Computed properties of SrHfCoBi2 (I-4m2)

This crystal was derived from SrTiNiAs2 (I-4m2) by replacing Ti by Hf, then replacing Ni by Co, then replacing As by Bi.

Structure relaxed by PBEsol in our DFT code. Also run on that structure: v2-sregTM (VASP). Relaxed separately: the hybrid HSE06 (our DFT code).

Computing times, on virtual CPUs of a shared AMD EPYC server
Method | k-points | One run
PBEsol (our DFT code) | 9×9×9 | 1.7 min on 1 CPU
v2-sregTM (VASP) | 9×9×9 | not given
r2SCAN (our DFT code) | 9×9×9 | 1.9 min on 1 CPU
HSEsol (our DFT code) | 7×7×7 | 74 s on 12 CPUs
HSE06 (our DFT code) | 7×7×7 | 75 s on 12 CPUs
PBEsol+DMFT (w2dynamics) | 8×8×8 | not given
One run is the wall time to compute the 5-atom cell from scratch, at fixed geometry with those k-points, plus any analysis of its bands, orbitals and charges, which differs between methods. DMFT's k-points and times are for primitive cells, which can have fewer atoms, and one run covers its bands and all the iterations of its loop.

A machine-learned potential finds that this structure, once disturbed, distorts and gains at least 69 meV per atom. HSE06 tends to make a metal's bands too wide and its moments too large, so a GGA is often nearer to measurement. v2-sregTM is a simplified and regularised form of Tao and Mo's meta-GGA. The density of states is a broadened average over interpolated bands, and can be 20% or more from the value at the Fermi level itself. Bulk SrHfCoBi2 was computed with parallel spins. At its relaxed geometry under PBEsol, one antiparallel start ends within 15 meV per magnetic atom, so the true order is left open. A review of the runs doubts the spin moment per atom from HSE06 (our DFT code), as the run may have ended in a false, metastable or unconverged electronic or spin state.

Property | PBEsol | HSE06 | v2-sregTM
Formation energy (eV/atom) | −0.229 | −0.361 | n/a
Spin moment per atom (μB) | 0.17 | 0.28 | 0.21
Volume per atom (Å³) | 25.68 | 27.73 | n/a
Bulk modulus (GPa) | 57 | n/a | n/a
Density of states at E_F (states/eV per atom) | 0.57 | 0.37 | 0.46
Shear modulus (GPa) | 7 | n/a | n/a

It has no band gap in PBEsol, and the states at the Fermi level are mainly Co d. It has none in HSEsol or HSE06 either. The machine-learned potential SevenNet-l3i5 has no result, as it relaxes the crystal to another structure. Dynamical mean-field theory (PBEsol+DMFT in w2dynamics; U = 7.3 eV and J = 0.88 eV on Co d) describes the paramagnet at 600 K. Such results depend on U and J. The paramagnet is a Fermi liquid. It has a mass enhancement of 1.8 and no large unscreened d moment.

At 0 K, PBEsol finds no imaginary vibration at the zone centre, though r2SCAN in our DFT code finds it unstable, with imaginary vibration at the zone centre (down to 57i cm⁻¹).

The crystal is tetragonal (I-4m2). Its primitive cell in extended XYZ format, in Å:
5
Lattice="0 -4.1186 0 -4.1186 0 0 2.0593 -2.0593 -7.5693" pbc="T T T"
Hf 0 -2.059 -3.785
Co -2.059 -4.119 -3.785
Bi -2.059 -2.059 -1.85
Bi 0 -4.119 -5.719
Sr 0 0 0